Relaxed structures: LaTi2AlO6

One point defect at a time was put into LaTi2AlO6: O vacancy (site 1 of 4); O vacancy (site 3 of 4); Al vacancy. The perfect cell has 40 atoms. Its lattice was held, and the atoms relaxed.

LaTi2AlO6 (Pmc21), relaxed in r2SCAN:
{"group": "Pmc2_1", "cell": {"a": 7.887, "b": 5.338, "c": 5.246}, "sites": [["Al", "2b", 0.5, 0.2957, 0.4911], ["La", "2a", 0, 0.2666, 0.5345], ["O", "2a", 0, 0.1747, 0.0054], ["O", "2b", 0.5, 0.3809, 0.1289], ["O", "4c", 0.2098, 0.4678, 0.2908], ["O", "4c", 0.3294, 0.1032, 0.6208], ["Ti", "4c", 0.2582, 0.2389, 0.0085]]}

LaTi2AlO6 (Pmc21), relaxed in PBEsol:
{"group": "Pmc2_1", "cell": {"a": 7.817, "b": 5.312, "c": 5.219}, "sites": [["Al", "2b", 0.5, 0.2969, 0.4876], ["La", "2a", 0, 0.2659, 0.5348], ["O", "2a", 0, 0.1772, 0.006], ["O", "2b", 0.5, 0.3762, 0.1229], ["O", "4c", 0.2116, 0.4656, 0.2914], ["O", "4c", 0.3284, 0.1036, 0.6261], ["Ti", "4c", 0.2572, 0.2375, 0.0069]]}

A neutral O vacancy (site 1 of 4) in LaTi2AlO6 (Pmc21), 40-atom cell, relaxed in r2SCAN:
39
Lattice="0 -5.3379 -5.246 0 5.3379 -5.246 7.8867 0 0" pbc="T T T"
O 2.419 -0.482 -9.666
Ti 5.78 -1.302 -7.895
Al 3.938 1.592 -7.937
O 7.856 -0.94 -7.838
Ti 2.018 -1.207 -7.706
La 7.846 1.45 -7.718
O 5.3 0.549 -7.336
O 3.874 -1.956 -7.237
O 2.583 0.604 -7.159
O 6.322 2.773 -6.441
O 1.603 -2.513 -6.298
O 5.986 -2.389 -6.192
O 1.907 3.023 -6.187
Ti 5.761 -4.386 -5.518
Al 3.531 3.674 -5.381
Al 4.353 -1.696 -5.313
O 7.766 -4.332 -5.158
Ti 2.042 -4.03 -5.154
O 0.064 1.012 -5.247
Ti 2.11 1.074 -5.175
Ti 5.887 1.326 -5.166
La 7.831 -1.42 -5.062
La 0.039 3.923 -5.113
O 5.021 4.658 -4.755
O 3.988 1.977 -4.68
O 2.922 -0.68 -4.604
O 4.042 -3.375 -4.536
O 5.519 -0.514 -4.487
O 1.684 -2.863 -3.67
O 6.317 2.53 -3.732
O 1.924 2.376 -3.555
Ti 2.123 -1.184 -2.775
Al 3.596 1.706 -2.761
O 0.021 -1.019 -2.61
La 0.118 1.359 -2.48
Ti 5.818 -1.064 -2.356
O 4.027 -1.998 -2.07
O 5.048 0.76 -2.115
O 2.53 0.499 -1.793

A neutral O vacancy (site 1 of 4) in LaTi2AlO6 (Pmc21), 40-atom cell, relaxed in PBEsol:
39
Lattice="0 -5.3117 -5.219 0 5.3117 -5.219 7.8166 0 0" pbc="T T T"
O 2.414 -0.498 -9.622
Ti 5.741 -1.276 -7.864
Al 3.899 1.593 -7.907
O 7.77 -0.953 -7.802
Ti 1.985 -1.205 -7.69
La 7.793 1.43 -7.665
O 3.844 -1.932 -7.217
O 5.257 0.557 -7.244
O 2.555 0.598 -7.12
O 6.255 2.778 -6.418
O 1.61 -2.5 -6.274
O 5.957 -2.37 -6.179
O 1.868 2.994 -6.171
Ti 5.725 -4.314 -5.455
Al 4.264 -1.672 -5.3
Al 3.549 3.661 -5.348
O 0.05 1.006 -5.209
Ti 2.07 1.106 -5.192
Ti 5.85 1.295 -5.16
O 7.719 -4.285 -5.127
Ti 1.994 -4.034 -5.143
La 0.004 3.92 -5.079
La 7.795 -1.407 -5.043
O 3.96 1.954 -4.678
O 5.033 4.641 -4.663
O 4.018 -3.368 -4.537
O 2.809 -0.655 -4.549
O 5.443 -0.532 -4.447
O 6.243 2.494 -3.716
O 1.708 -2.883 -3.635
O 1.889 2.349 -3.56
Al 3.582 1.687 -2.767
Ti 2.082 -1.215 -2.694
O 0.03 -1.02 -2.612
La 0.083 1.364 -2.452
Ti 5.793 -1.059 -2.379
O 3.986 -1.964 -2.056
O 5.034 0.746 -2.074
O 2.507 0.496 -1.796

A neutral O vacancy (site 3 of 4) in LaTi2AlO6 (Pmc21), 40-atom cell, relaxed in r2SCAN:
39
Lattice="0 -5.3379 -5.246 0 5.3379 -5.246 7.8867 0 0" pbc="T T T"
O 2.592 -0.553 -9.861
O 5.295 -0.553 -9.861
Al 3.943 1.562 -7.896
Ti 2.026 -1.29 -7.822
Ti 5.861 -1.29 -7.822
O 0 -0.929 -7.814
La 0 1.445 -7.695
O 2.584 0.539 -7.268
O 5.303 0.539 -7.268
O 3.943 -2.026 -7.215
O 3.943 3.278 -7.14
O 1.614 2.834 -6.358
O 6.273 2.834 -6.358
O 1.69 -2.517 -6.338
O 6.197 -2.517 -6.338
Al 3.943 -1.588 -5.312
Al 3.943 3.757 -5.267
O 0 -4.376 -5.185
Ti 2.033 -4.06 -5.198
Ti 5.854 -4.06 -5.198
O 0 0.932 -5.242
Ti 2.016 1.26 -5.18
Ti 5.871 1.26 -5.18
La 0 -1.44 -5.103
La 0 3.917 -5.056
O 2.619 -0.534 -4.656
O 5.268 -0.534 -4.656
O 3.943 2.033 -4.568
O 3.943 -3.305 -4.54
O 1.616 -2.764 -3.721
O 6.271 -2.764 -3.721
O 1.651 2.485 -3.702
O 6.236 2.485 -3.702
Al 3.943 1.594 -2.685
Ti 2.084 -1.248 -2.569
Ti 5.803 -1.248 -2.569
La 0 1.341 -2.437
O 2.621 0.554 -1.996
O 5.266 0.554 -1.996

A neutral O vacancy (site 3 of 4) in LaTi2AlO6 (Pmc21), 40-atom cell, relaxed in PBEsol:
39
Lattice="0 -5.3117 -5.219 0 5.3117 -5.219 7.8166 0 0" pbc="T T T"
O 2.559 -0.553 -9.771
O 5.257 -0.553 -9.771
Al 3.908 1.553 -7.865
Ti 1.999 -1.27 -7.793
Ti 5.817 -1.27 -7.793
O 0 -0.932 -7.772
La 0 1.44 -7.655
O 3.908 -1.991 -7.21
O 2.555 0.545 -7.183
O 5.262 0.545 -7.183
O 3.908 3.28 -7.108
O 1.692 -2.483 -6.305
O 6.125 -2.483 -6.305
O 1.605 2.842 -6.334
O 6.212 2.842 -6.334
Al 3.908 -1.588 -5.304
O 0 -4.342 -5.178
Ti 2.015 -4.046 -5.19
Ti 5.801 -4.046 -5.19
O 0 0.934 -5.207
Ti 1.992 1.252 -5.172
Ti 5.824 1.252 -5.172
Al 3.908 3.733 -5.235
La 0 -1.432 -5.088
La 0 3.906 -5.026
O 2.583 -0.538 -4.589
O 5.234 -0.538 -4.589
O 3.908 1.998 -4.568
O 3.908 -3.315 -4.537
O 1.623 -2.773 -3.706
O 6.194 -2.773 -3.706
O 1.646 2.459 -3.686
O 6.171 2.459 -3.686
Al 3.908 1.588 -2.683
Ti 2.088 -1.252 -2.589
Ti 5.728 -1.252 -2.589
La 0 1.337 -2.428
O 2.581 0.549 -1.951
O 5.235 0.549 -1.951

A neutral Al vacancy in LaTi2AlO6 (Pmc21), 40-atom cell, relaxed in r2SCAN:
39
Lattice="0 -5.3379 -5.246 0 5.3379 -5.246 7.8867 0 0" pbc="T T T"
O 2.178 -0.29 -9.563
O 5.708 -0.29 -9.563
Al 3.943 1.473 -7.98
Ti 2.083 -1.276 -7.852
Ti 5.804 -1.276 -7.852
O 0 -0.911 -7.84
La 0 1.424 -7.643
O 2.586 0.515 -7.189
O 5.301 0.515 -7.189
O 3.943 -2.024 -7.126
O 1.594 -2.478 -6.419
O 6.293 -2.478 -6.419
O 1.778 2.857 -6.382
O 6.108 2.857 -6.382
O 0 -4.383 -5.345
O 0 0.978 -5.262
Ti 1.97 -4.078 -5.229
Ti 5.917 -4.078 -5.229
Al 3.943 -1.596 -5.201
Ti 2.401 1.369 -5.207
Ti 5.485 1.369 -5.207
La 0 -1.342 -5.096
La 0 3.879 -5.113
O 3.943 -3.416 -4.742
O 2.554 -0.557 -4.641
O 5.333 -0.557 -4.641
O 3.943 1.66 -4.145
O 1.601 -2.823 -3.767
O 6.286 -2.823 -3.767
O 1.676 2.558 -3.78
O 6.21 2.558 -3.78
O 3.943 -2.062 -2.564
Ti 2.123 -1.339 -2.589
Ti 5.764 -1.339 -2.589
O 0 -0.939 -2.55
La 0 1.434 -2.566
Al 3.943 1.495 -2.385
O 2.539 0.492 -1.867
O 5.347 0.492 -1.867

A neutral Al vacancy in LaTi2AlO6 (Pmc21), 40-atom cell, relaxed in PBEsol:
39
Lattice="0 -5.3117 -5.219 0 5.3117 -5.219 7.8166 0 0" pbc="T T T"
O 2.175 -0.287 -9.483
O 5.641 -0.287 -9.483
Al 3.908 1.473 -8.014
Ti 2.045 -1.237 -7.783
Ti 5.772 -1.237 -7.783
O 0 -0.917 -7.771
La 0 1.421 -7.624
O 3.908 -1.999 -7.138
O 2.586 0.545 -7.101
O 5.231 0.545 -7.101
O 1.594 -2.466 -6.361
O 6.223 -2.466 -6.361
O 1.717 2.828 -6.334
O 6.1 2.828 -6.334
O 0 -4.359 -5.312
Ti 1.971 -4.07 -5.234
Ti 5.846 -4.07 -5.234
Al 3.908 -1.584 -5.198
O 0 0.976 -5.173
Ti 2.183 1.339 -5.158
Ti 5.634 1.339 -5.158
La 0 3.893 -5.06
La 0 -1.377 -5.044
O 3.908 -3.405 -4.727
O 2.5 -0.58 -4.589
O 5.316 -0.58 -4.589
O 3.908 1.634 -4.341
O 1.599 -2.837 -3.738
O 6.218 -2.837 -3.738
O 1.692 2.534 -3.728
O 6.124 2.534 -3.728
Ti 2.088 -1.32 -2.577
Ti 5.729 -1.32 -2.577
O 3.908 -2.052 -2.509
O 0 -0.938 -2.537
La 0 1.427 -2.52
Al 3.908 1.528 -2.539
O 2.53 0.511 -1.898
O 5.286 0.511 -1.898
